Relaxed structures: Ge2Sb4S3Te5

In Ge2Sb4S3Te5, one Ge atom in 6 (site 2 of 2) was replaced by Al, Cu or In. All runs used one cell of 42 atoms, in which the atoms and the lattice relaxed.

Ge2Sb4S3Te5 (Cm), relaxed in r2SCAN+rVV10:
{"group": "Cm", "cell": {"a": 7.119, "b": 4.109, "c": 26.901, "beta": 94.91}, "sites": [["Ge", "2a", 0.2091, 0.5, 0.1275], ["Ge", "2a", 0.2133, 0, 0.6398], ["S", "2a", 0.1469, 0.5, 0.9399], ["S", "2a", 0.3499, 0, 0.0512], ["S", "2a", 0.3541, 0.5, 0.5655], ["Sb", "2a", 0.001, 0, 0.0011], ["Sb", "2a", 0.0046, 0.5, 0.5157], ["Sb", "2a", 0.288, 0.5, 0.3622], ["Sb", "2a", 0.2916, 0, 0.8747], ["Te", "2a", 0.0598, 0, 0.1818], ["Te", "2a", 0.064, 0.5, 0.694], ["Te", "2a", 0.1471, 0, 0.4412], ["Te", "2a", 0.4334, 0, 0.2962], ["Te", "2a", 0.4372, 0.5, 0.8092]]}

Ge2Sb4S3Te5 (Cm), relaxed in rVV10:
{"group": "Cm", "cell": {"a": 7.28, "b": 4.201, "c": 26.946, "beta": 95.07}, "sites": [["Ge", "2a", 0.2098, 0.5, 0.1294], ["Ge", "2a", 0.2139, 0, 0.6423], ["S", "2a", 0.146, 0.5, 0.9398], ["S", "2a", 0.3501, 0, 0.0525], ["S", "2a", 0.3543, 0.5, 0.5664], ["Sb", "2a", 0.0019, 0, 0.0012], ["Sb", "2a", 0.0052, 0.5, 0.5155], ["Sb", "2a", 0.2867, 0.5, 0.3587], ["Sb", "2a", 0.2915, 0, 0.8723], ["Te", "2a", 0.061, 0, 0.185], ["Te", "2a", 0.065, 0.5, 0.6978], ["Te", "2a", 0.1465, 0, 0.4404], ["Te", "2a", 0.4316, 0, 0.2924], ["Te", "2a", 0.4362, 0.5, 0.8063]]}

Al substituting for Ge (site 2 of 2) in Ge2Sb4S3Te5 (Cm), 1 in 6, spin-polarized, relaxed in r2SCAN+rVV10:
42
Lattice="-6.2142 -3.5714 -0.0104 -0.0142 7.1674 -0.0104 2.0088 -1.1598 -26.4254" pbc="T T T"
Sb -4.206 2.428 -26.361
S -4.198 -2.557 -24.841
S -2.291 1.322 -24.85
S 0.116 4.914 -24.841
Sb -4.205 0.034 -23.091
Sb -0.064 0.037 -23.067
Sb -2.132 3.625 -23.091
Te -4.202 2.426 -21.41
Te -2.144 -1.159 -21.322
Te -0.068 2.437 -21.322
Te -4.258 -2.384 -18.249
Te -2.064 1.192 -18.228
Te -0.065 4.88 -18.249
Ge -4.208 0.04 -16.891
Ge -2.139 3.624 -16.891
Al -0.073 0.042 -16.666
S -4.632 2.674 -15.225
S -1.828 -0.986 -15.091
S -0.06 2.076 -15.091
Sb -2.099 1.212 -13.765
Sb -4.291 -2.408 -13.672
Sb -0.06 4.92 -13.672
Te -0.035 0.02 -11.808
Te -4.157 0.005 -11.654
Te -2.083 3.598 -11.654
Sb -2.187 -1.194 -9.568
Sb -4.18 2.413 -9.567
Sb -0.059 2.491 -9.568
Te -4.159 -2.376 -7.807
Te -2.119 1.223 -7.847
Te -0.022 4.79 -7.807
Te 0.041 -0.023 -4.943
Te -4.103 -0.019 -4.802
Te -2.035 3.563 -4.802
Ge -2.002 -1.195 -3.39
Ge 0.034 2.331 -3.39
Ge -4.151 2.396 -3.409
S -3.941 -2.299 -1.375
S -2.223 1.284 -1.372
S 0.021 4.563 -1.375
Sb -4.132 0.002 -0.072
Sb -2.067 3.577 -0.072

Al substituting for Ge (site 2 of 2) in Ge2Sb4S3Te5 (Cm), 1 in 6, spin-polarized, relaxed in rVV10:
42
Lattice="-6.3247 -3.6639 -0.0124 0.0106 7.3093 -0.0124 2.0241 -1.1686 -26.6053" pbc="T T T"
Sb 2.008 -1.159 -26.538
S -4.305 -2.551 -25.017
S -2.275 1.313 -25.013
S 0.057 5.004 -25.017
Sb -4.287 0.034 -23.192
Sb -0.089 0.052 -23.166
Sb -2.173 3.695 -23.192
Te -4.263 2.461 -21.464
Te -2.202 -1.18 -21.404
Te -0.079 2.497 -21.404
Te -4.342 -2.464 -18.477
Te -0.037 4.992 -18.477
Te -2.056 1.187 -18.432
Ge -4.265 0.014 -17.085
Ge -2.144 3.687 -17.085
Al -0.033 0.019 -16.853
S -4.665 2.694 -15.365
S -1.882 -1.022 -15.231
S -0.056 2.141 -15.231
Sb -4.322 -2.455 -13.777
Sb -2.099 1.212 -13.832
Sb -0.035 4.97 -13.777
Te -0.041 0.024 -11.907
Te -4.239 0.002 -11.732
Te -2.121 3.67 -11.732
Sb -2.204 -1.23 -9.552
Sb -0.037 2.523 -9.552
Sb -4.219 2.436 -9.499
Te -4.233 -2.422 -7.756
Te -2.132 1.231 -7.788
Te -0.018 4.877 -7.756
Te 0.013 -0.007 -4.997
Te -4.195 -0.019 -4.92
Te -2.081 3.642 -4.92
Ge -4.215 2.433 -3.466
Ge -2.082 -1.225 -3.44
Ge 0.02 2.415 -3.44
S -4.091 -2.384 -1.429
S -2.209 1.275 -1.416
S 0.019 4.735 -1.429
Sb -4.223 0.005 -0.08
Sb -2.115 3.655 -0.08

Cu substituting for Ge (site 2 of 2) in Ge2Sb4S3Te5 (Cm), 1 in 6, spin-polarized, relaxed in r2SCAN+rVV10:
42
Lattice="-6.1553 -3.5607 -0.0011 0.006 7.111 -0.0011 2.0418 -1.1788 -26.6055" pbc="T T T"
Sb -4.095 2.364 -26.578
S -4.092 -2.393 -24.966
S -2.101 1.213 -24.993
S 0.026 4.74 -24.966
Sb -4.112 -0.008 -23.19
Sb 0.005 -0.003 -23.196
Sb -2.049 3.565 -23.19
Te -2.04 -1.178 -21.432
Te -4.114 2.375 -21.447
Te 0 2.356 -21.432
Te -2.151 1.242 -18.456
Te -4.04 -2.319 -18.431
Te -0.011 4.659 -18.431
Cu -0.019 0.011 -17.967
Ge -4.112 0.009 -17.047
Ge -2.064 3.556 -17.047
S -2.002 -1.151 -15.065
S -0.004 2.31 -15.065
S -4.142 2.391 -15.067
Sb -4.132 -2.385 -13.75
Sb -2.03 1.172 -13.749
Sb -0.001 4.771 -13.75
Te 0.006 -0.003 -11.779
Te -4.102 -0.005 -11.703
Te -2.047 3.555 -11.703
Sb -2.07 -1.198 -9.621
Sb -4.077 2.354 -9.623
Sb 0.003 2.391 -9.621
Te -4.096 -2.372 -7.844
Te -2.047 1.182 -7.842
Te 0.006 4.734 -7.844
Te -4.107 0 -4.828
Te -0.009 0.005 -4.844
Te -2.053 3.557 -4.828
Ge -2.054 -1.18 -3.37
Ge -4.108 2.372 -3.365
Ge -0.005 2.369 -3.37
S -4.081 -2.373 -1.35
S -2.089 1.206 -1.357
S 0.014 4.72 -1.35
Sb -4.1 0.006 -0.001
Sb -2.055 3.548 -0.001

Cu substituting for Ge (site 2 of 2) in Ge2Sb4S3Te5 (Cm), 1 in 6, spin-polarized, relaxed in rVV10:
42
Lattice="-6.2816 -3.6403 -0.0048 0.0118 7.2601 -0.0048 2.0578 -1.1881 -26.9178" pbc="T T T"
S -4.216 -2.417 -25.292
S -2.135 1.233 -25.296
S -0.015 4.86 -25.292
Sb -4.212 0.009 -23.452
Sb -0.024 0.014 -23.466
Sb -2.114 3.643 -23.452
Te -2.115 -1.195 -21.678
Te -4.215 2.433 -21.685
Te -0.023 2.429 -21.678
Te -2.19 1.265 -18.76
Te -4.145 -2.369 -18.732
Te -0.021 4.774 -18.732
Cu -0.024 0.014 -18.233
Ge -4.195 0.016 -17.249
Ge -2.111 3.625 -17.249
S -2.085 -1.193 -15.223
S -4.203 2.427 -15.229
S -0.01 2.402 -15.223
Sb -4.217 -2.423 -13.877
Sb -2.094 1.209 -13.872
Sb -0.01 4.863 -13.877
Te -4.194 -0.004 -11.816
Te -0.005 0.003 -11.848
Te -2.094 3.634 -11.816
Sb -4.18 2.413 -9.65
Sb -2.113 -1.212 -9.649
Sb -0.007 2.436 -9.649
Te -4.195 -2.422 -7.853
Te -2.097 1.211 -7.852
Te 0 4.843 -7.853
Te -4.191 0 -4.966
Te -0.008 0.004 -4.968
Te -2.095 3.63 -4.966
Ge -2.102 -1.209 -3.467
Ge -4.19 2.419 -3.462
Ge -0.004 2.425 -3.467
S -4.181 -2.421 -1.408
S -2.104 1.215 -1.406
S 0.006 4.832 -1.408
Sb -4.185 -0.003 -0.02
Sb 0 0 -0.008
Sb -2.09 3.626 -0.02

In substituting for Ge (site 2 of 2) in Ge2Sb4S3Te5 (Cm), 1 in 6, relaxed in r2SCAN+rVV10:
42
Lattice="-6.2139 -3.5909 -0.003 0.0029 7.1769 -0.003 2.0514 -1.1844 -26.6536" pbc="T T T"
Sb 2.047 -1.182 -26.608
S -4.165 -2.573 -25.076
S -2.253 1.301 -25.084
S 0.146 4.893 -25.076
Sb -4.167 0.004 -23.333
Sb -0.029 0.017 -23.34
Sb -2.087 3.607 -23.333
Te -4.167 2.406 -21.652
Te -2.092 -1.182 -21.573
Te -0.023 2.403 -21.573
Te -4.053 -2.342 -18.506
Te -2.159 1.246 -18.471
Te 0.002 4.681 -18.506
Ge -4.152 -0.007 -17.032
In 0.012 -0.007 -16.994
Ge -2.07 3.599 -17.032
S -1.883 -1.079 -15.088
S -0.007 2.17 -15.088
S -4.392 2.536 -15.13
Sb -4.208 -2.426 -13.719
Sb -2.016 1.164 -13.739
Sb -0.003 4.857 -13.719
Te -0.023 0.013 -11.808
Te -4.143 -0.005 -11.701
Te -2.067 3.59 -11.701
Sb -2.118 -1.219 -9.634
Sb -4.115 2.376 -9.608
Sb -0.003 2.444 -9.634
Te -4.142 -2.394 -7.873
Te -2.082 1.202 -7.874
Te 0.002 4.784 -7.873
Te -0.003 0.002 -4.945
Te -4.141 -0.007 -4.819
Te -2.064 3.59 -4.819
Ge -2.042 -1.18 -3.409
Ge -4.17 2.407 -3.423
Ge 0.001 2.358 -3.409
S -3.985 -2.305 -1.385
S -2.235 1.29 -1.38
S 0.004 4.604 -1.385
Sb -4.151 0.006 -0.084
Sb -2.08 3.592 -0.084

In substituting for Ge (site 2 of 2) in Ge2Sb4S3Te5 (Cm), 1 in 6, relaxed in rVV10:
42
Lattice="-6.3252 -3.6556 -0.0009 0.0033 7.3056 -0.0009 2.1011 -1.2131 -26.8278" pbc="T T T"
S -2.115 1.221 -25.253
S -4.226 -2.459 -25.242
S 0.016 4.89 -25.242
Sb -0.002 0.001 -23.45
Sb -4.223 -0.004 -23.433
Sb -2.108 3.659 -23.433
Te -2.11 -1.208 -21.671
Te -4.207 2.429 -21.681
Te -0.009 2.431 -21.671
Te -4.104 -2.379 -18.746
Te -2.189 1.264 -18.693
Te 0.009 4.743 -18.746
Ge -4.218 -0.016 -17.219
In 0.045 -0.026 -17.217
Ge -2.095 3.66 -17.219
S -1.991 -1.138 -15.187
S -0.01 2.293 -15.187
S -4.41 2.546 -15.223
Sb -4.256 -2.453 -13.789
Sb -2.061 1.19 -13.815
Sb -0.003 4.912 -13.789
Te -0.013 0.007 -11.861
Te -4.224 0.008 -11.755
Te -2.119 3.654 -11.755
Sb -2.143 -1.235 -9.589
Sb -4.192 2.42 -9.56
Sb -0.001 2.473 -9.589
Te -4.217 -2.428 -7.804
Te -2.107 1.217 -7.813
Te -0.006 4.866 -7.804
Te -4.216 -0.006 -4.953
Te -0.009 0.005 -4.97
Te -2.103 3.654 -4.953
Ge -2.108 -1.218 -3.466
Ge -4.219 2.436 -3.474
Ge 0.001 2.435 -3.466
S -4.206 -2.444 -1.43
S -2.132 1.231 -1.43
S 0.014 4.865 -1.43
Sb -4.228 0.015 -0.064
Sb -2.127 3.654 -0.064
Sb -0.004 0.002 -0.044
